Computed properties of VFeB2 (Amm2)

The starting structure is that of FeB (Cmcm), with half of the Fe replaced by V in one ordered arrangement.

How was it computed?
Structure relaxed by PBE in a DFT program. Also run on that structure: r2SCAN. Relaxed separately: the machine-learned potential SevenNet-0.

Computing times, on virtual CPUs of a shared Intel Xeon (Granite Rapids) server
Method | k-points | One run
PBE | 12×13×13 | 79 s on 4 CPUs
r2SCAN | 12×13×13 | 2.9 min on 2 CPUs
SevenNet-0 | n/a | under 1 s on 1 CPU
One run is the wall time to compute the 4-atom cell from scratch, at fixed geometry with those k-points, plus any analysis of its bands, orbitals and charges, which differs between methods.

The density of states is a broadened average over interpolated bands, and can be 20% or more from the value at the Fermi level itself. The Fermi velocity is from interpolated bands, which at times puts it 10 to 20% too low. Bulk VFeB2 was computed with parallel spins. At its relaxed geometry under PBE, the lower of two antiparallel starts ends within 15 meV per magnetic atom, so the true order is left open.

Where are the atoms?
The crystal is orthorhombic, Amm2 (No. 38), with a = 2.940 Å, b = 3.005 Å, c = 7.800 Å. Its sites are B 2b (1/2, 0, 0.436), 2a (0, 0, 0.566); V 2a (0, 0, 0.855); Fe 2b (1/2, 0, 0.143).

What is known of its stability?
At 0 K, PBE finds no imaginary vibration at the zone centre.

What does the calculation predict?
Property | Method and value
Formation energy (eV/atom) | PBE gives −0.576, SevenNet-0 gives −0.640
Spin moment per atom (μB) | PBE gives 0.44, r2SCAN gives 0.55
Volume per atom (Å³) | PBE gives 8.62, SevenNet-0 gives 8.61
Bulk modulus (GPa) | PBE gives 265, SevenNet-0 gives 246
Density of states at E_F (states/eV per atom) | PBE gives 0.55, r2SCAN gives 0.45
Shear modulus (GPa) | PBE gives 191, SevenNet-0 gives 58
Debye temperature from elasticity (K) | PBE gives 891, SevenNet-0 gives 502
Highest phonon at Γ (cm⁻¹) | PBE gives 798, SevenNet-0 gives 672
Mean Fermi velocity (10⁵ m/s) | PBE gives 3.1, r2SCAN gives 3.1

It has no band gap in PBE, and the states at the Fermi level are mainly V d and Fe d.